In4PSb3 (I-42m)

In4PSb3 was modelled from In4AsSb3 (I-42m; itself made from InSb by substitution) by replacing As by P.

How was it computed?
VASP relaxed the cell in r2SCAN, with PBE PAW potentials (P, In_d, Sb), a 520 eV cutoff, Gaussian smearing of 0.02 eV. A copy was also relaxed with the hybrid HSE06 (VASP) and PBEsol (VASP).

Computing times, on virtual CPUs of a shared Intel Xeon server
Method | k-points | One run
r2SCAN (VASP) | 6×6×6 | 3.3 min on 6 CPUs
PBEsol (VASP) | 6×6×6 | 5 min on 1 CPU
LAK (VASP) | 6×6×6 | 4.2 min on 8 CPUs
CAM-B3LYP (VASP) | 3×3×3 | 11 min on 16 CPUs
HSE06 (VASP) | 3×3×3 | 9.9 min on 16 CPUs
One run is the wall time to compute the 8-atom cell from scratch, at fixed geometry with those k-points, plus any analysis of its bands, orbitals and charges, which differs between methods. Semilocal runs correct the energies, forces and stresses of HSE06 (VASP) for a coarse k-mesh, and a single run's time leaves them out.

Spin-orbit coupling is left out of the properties listed below, though the crystal holds Sb. The formation energy's elemental references include orthorhombic P. The HSE06 k-mesh is coarse, which can put its gap about 0.1 eV off.

Where are the atoms?
Tetragonal, I-42m (No. 121), with a = 6.392 Å, c = 12.754 Å
P 2b (0, 0, 1/2)
In 8i (0.233, 0.233, 0.3813)
Sb 2a (0, 0, 0), 4d (0, 1/2, 1/4)

What does the calculation predict?
Method | Band gap (eV) | Formation energy (eV/atom) | Volume per atom (Å³) | Bulk modulus (GPa)
r2SCAN | 0.17 | −0.255 | 32.57 | 49
HSE06 | 0.46 | −0.230 | 32.42 | n/a
PBEsol | 0.00 | −0.089 | 32.06 | 48

The r2SCAN gap is so narrow that the bands may be crossed or inverted. CAM-B3LYP typically makes a semiconductor's gap 2.5 eV too wide. The hybrid CAM-B3LYP in the program VASP disagrees on the band gap, giving 2.40 eV.

What is known of its stability?
At 0 K, PBEsol finds no imaginary vibration at the zone centre.